Crystal record: In3YSb2S6 (Cm)

This crystal was modelled from InBiTe2 (R3m) by replacing Bi by Y, then replacing 66.7% of the Y by Sb in an ordered pattern, then replacing Te by S.

How was it computed?
Structure relaxed by HSE06 in our DFT code. Relaxed separately: r2SCAN (our DFT code) and the machine-learned potential MACE-MPA-0.

Computing times, on virtual CPUs of a shared AMD EPYC server
Method | k-points | One run
HSE06 (our DFT code) | 3×3×2 | 1.7 min on 1 CPU
r2SCAN (our DFT code) | 4×4×3 | 80 s on 1 CPU
rMS-RPBEl (VASP) | 4×4×3 | not given
MACE-MPA-0 | n/a | under 1 s on 1 CPU
One run is the wall time to compute the 12-atom cell from scratch, at fixed geometry with those k-points, plus any analysis of its bands, orbitals and charges, which differs between methods. Semilocal runs correct the energies, forces and stresses of HSE06 (our DFT code) for a coarse k-mesh, and a single run's time leaves them out.

Spin-orbit coupling is left out of the properties listed below, though the crystal holds Sb. The formation energy's elemental references include the S8 molecule. The HSE06 k-mesh is coarse, which can put its gap about 0.05 eV off.

Where are the atoms?
Monoclinic, Cm (No. 8), with a = 6.831 Å, b = 11.835 Å, c = 8.388 Å, β = 105.7°
In 4b (0.016, 0.1694, 0.557), 2a (0.526, 0, 0.560)
S 2a (0.733, 0, 0.168), 4b (0.217, 0.1714, 0.168), 4b (0.421, 0.1602, 0.782), 2a (0.939, 0, 0.783)
Sb 4b (0.335, 0.3335, 0.003)
Y 2a (0.327, 0, 0.982)

Y has 6 S at 2.72 to 2.79 Å; In has 3 S at 2.88 to 2.95 Å; Sb has 6 S at 2.60 to 2.93 Å.

What does the calculation predict?
Property | HSE06 | r2SCAN | MACE-MPA-0
Band gap (eV) | 1.61 | 1.36 | n/a
Formation energy (eV/atom) | −0.684 | −0.754 | −0.628
Volume per atom (Å³) | 27.20 | 27.04 | 26.39
Bulk modulus (GPa) | n/a | n/a | 33
Harmonic-mean hole mass (m_e) | n/a | 0.75 | n/a
Shear modulus (GPa) | n/a | n/a | 16

In HSE06 the gap is indirect. PBEsol in our DFT code disagrees on the harmonic-mean hole mass, giving 0.31 m_e.

What is known of its stability?
At 0 K, HSE06 finds no imaginary vibration at the zone centre.